Relaxed structures: Ti2ZrS3Se3

The amount of As in Ti2ZrS3Se3 was varied, by putting it in place of one Se atom (site 1 of 3) in cells of 36 and 18 atoms. In each cell the atoms and the lattice relaxed.

Ti2ZrS3Se3 (P3m1), relaxed in rev-vdW-DF2 (Quantum ESPRESSO):
{"group": "P3m1", "cell": {"a": 3.535, "c": 17.724}, "sites": [["S", "1b", "1/3", "2/3", 0.0802], ["S", "1b", "1/3", "2/3", 0.4083], ["S", "1c", "2/3", "1/3", 0.926], ["Se", "1b", "1/3", "2/3", 0.7639], ["Se", "1c", "2/3", "1/3", 0.2445], ["Se", "1c", "2/3", "1/3", 0.5718], ["Ti", "1a", 0, 0, 0.0032], ["Ti", "1a", 0, 0, 0.3341], ["Zr", "1a", 0, 0, 0.668]]}

As substituting for Se (site 1 of 3) in Ti2ZrS3Se3 (P3m1), 8.33% As, relaxed in rev-vdW-DF2 (Quantum ESPRESSO):
{"group": "P3m1", "cell": {"a": 7.067, "c": 17.562}, "sites": [["As", "1a", 0, 0, 0.2393], ["S", "1a", 0, 0, 0.9266], ["S", "1b", "1/3", "2/3", 0.0821], ["S", "1b", "1/3", "2/3", 0.4078], ["S", "3d", 0.33, 0.165, 0.0831], ["S", "3d", 0.334, 0.167, 0.4075], ["S", "3d", 0.501, 0.0021, 0.9273], ["Se", "1a", 0, 0, 0.5709], ["Se", "1b", "1/3", "2/3", 0.7647], ["Se", "3d", 0.0001, 0.5001, 0.5708], ["Se", "3d", 0.3335, 0.1668, 0.7647], ["Se", "3d", 0.5006, 0.0012, 0.2421], ["Ti", "1c", "2/3", "1/3", 0.0082], ["Ti", "1c", "2/3", "1/3", 0.3322], ["Ti", "3d", 0.1661, 0.3322, 0.333], ["Ti", "3d", 0.1674, 0.3348, 0.0039], ["Zr", "1c", "2/3", "1/3", 0.6676], ["Zr", "3d", 0.1667, 0.3333, 0.6679]]}

As substituting for Se (site 1 of 3) in Ti2ZrS3Se3 (P3m1), 16.7% As, relaxed in rev-vdW-DF2 (Quantum ESPRESSO) (doubtful):
18
Lattice="3.0463 0 -1.7588 -3.0463 0 -1.7588 0 35.2662 0" pbc="T T T"
S -1.015 1.533 -1.759
As 1.015 4.11 -1.759
S -1.015 7.143 -1.759
Se 1.015 10.008 -1.759
Se -1.015 13.431 -1.759
S 1.015 16.293 -1.759
S -1.015 19.043 -1.759
Se 1.015 21.954 -1.759
S -1.015 24.873 -1.759
Se 1.015 27.759 -1.759
Se -1.015 31.182 -1.759
S 1.015 34.041 -1.759
Ti 0 0.133 0
Ti 0 5.847 0
Zr 0 11.724 0
Ti 0 17.672 0
Ti 0 23.548 0
Zr 0 29.47 0
